Crystal record: BeCdSi2As4 (I-4)

The starting structure is a calculated one from the Open Quantum Materials Database.

HSE06: hybrid DFT (our DFT code), gave the structure
r2SCAN: meta-GGA DFT (our DFT code), relaxed for itself
PET-OMAD-S: machine-learned potential, relaxed for itself
mBJ: DFT with a model potential (VASP), at the HSE06 geometry

Computing times, on virtual CPUs of a shared AMD EPYC server
Method | k-points | One run
HSE06 (our DFT code) | 4×4×4 | 68 s on 2 CPUs
r2SCAN (our DFT code) | 6×6×6 | 76 s on 1 CPU
mBJ (VASP) | 6×6×6 | not given
TASK (VASP) | 6×6×6 | not given
TPSSh (VASP) | 3×3×3 | not given
PET-OMAD-S | n/a | under 1 s on 1 CPU
One run is the wall time to compute the 8-atom cell from scratch, at fixed geometry with those k-points, plus any analysis of its bands, orbitals and charges, which differs between methods. Semilocal runs correct the energies, forces and stresses of HSE06 (our DFT code) and TPSSh (VASP) for a coarse k-mesh, and a single run's time leaves them out.

The crystal is tetragonal (I-4). Its primitive cell in JSON:
{"lattice_angstrom": [[5.4632, 0.0, 3.9531], [5.4632, 0.0, -3.9531], [-5.4632, 3.9531, 0.0]], "species": ["Be", "Si", "Si", "As", "As", "As", "As", "Cd"], "fractional": [[0.0, 0.0, 0.0], [0.5, 0.5, 0.0], [0.75, 0.25, 0.5], [0.6592, 0.147, 0.0357], [0.853, 0.8887, 0.5122], [0.1113, 0.6235, 0.9643], [0.3765, 0.3408, 0.4878], [0.25, 0.75, 0.5]]}

Be has 4 As at 2.30 Å; Cd has 4 As at 2.58 Å; Si has 4 As at 2.36 to 2.39 Å.

Property | HSE06 | r2SCAN | PET-OMAD-S | mBJ
Band gap (eV) | 1.80 | 1.44 | n/a | 1.65
Formation energy (eV/atom) | −0.213 | −0.212 | −0.120 | n/a
Volume per atom (Å³) | 21.34 | 21.37 | 21.17 | n/a
Bulk modulus (GPa) | n/a | n/a | 71 | n/a
Harmonic-mean electron mass (m_e) | n/a | 0.255 | n/a | 0.289
Harmonic-mean hole mass (m_e) | n/a | 0.22 | n/a | 0.27

At 0 K, HSE06 finds no imaginary vibration at the zone centre.